Computed properties of NaBiTi2O6 (P4/mmm)

The starting structure is that of SrTiO3 (Pm-3m), with Sr replaced by equal parts of Na and Bi in one ordered arrangement.

Method
We optimised the atoms and lattice with plane-wave r2SCAN in VASP, keeping the symmetry. We then ran the hybrid HSE06 (VASP) on the result. For comparison we relaxed it with PBE (Quantum ESPRESSO).

Computing times, on virtual CPUs of a shared server
Method | k-points | One run
r2SCAN (VASP) | 6×6×3 | not given
r2SCAN (GPAW) | 6×6×3 | 11 min on 6 CPUs
PBE (Quantum ESPRESSO) | 6×6×3 | not given
rSCAN (GPAW) | 6×6×3 | 8.1 min on 2 CPUs
HSE06 (VASP) | 4×4×2 | not given
One run is the wall time to compute the 10-atom cell from scratch, at fixed geometry with those k-points, plus any analysis of its bands, orbitals and charges, which differs between methods.

A machine-learned potential finds that this structure, once disturbed, distorts and gains at least 69 meV per atom. Spin-orbit coupling is left out of the properties listed below, though the crystal holds Bi.

Structure
The crystal is tetragonal (P4/mmm). Its primitive cell in POSCAR format:
NaBiTi2O6
1.0
3.8645 0 0
0 3.8645 0
0 0 7.7754
O Na Ti Bi
6 1 2 1
Direct
0 0.5 0.2671
0.5 0 0.2671
0.5 0.5 0
0 0.5 0.7329
0.5 0 0.7329
0.5 0.5 0.5
0 0 0
0.5 0.5 0.2421
0.5 0.5 0.7579
0 0 0.5

Ti has 6 O at 1.88 to 2.01 Å.

Properties
Property | Method and value
Band gap (eV) | r2SCAN gives 2.41, HSE06 gives 3.41, PBE gives 1.96
Formation energy (eV/atom) | r2SCAN gives −2.635, PBE gives −2.371
Volume per atom (Å³) | r2SCAN gives 11.61, PBE gives 11.86

In r2SCAN the gap is indirect; the valence edge is mainly O p; the conduction edge is mainly Ti d.

Experiment
A sample of this composition has been made, with a cell that fits R3c (Liu et al., 2015).

Stability
At 0 K, the machine-learned potential MACE-MPA-0 finds it unstable, with imaginary vibration at the zone centre (down to 175i cm⁻¹). In r2SCAN another structure, of space group R3, lies 50 meV/atom lower.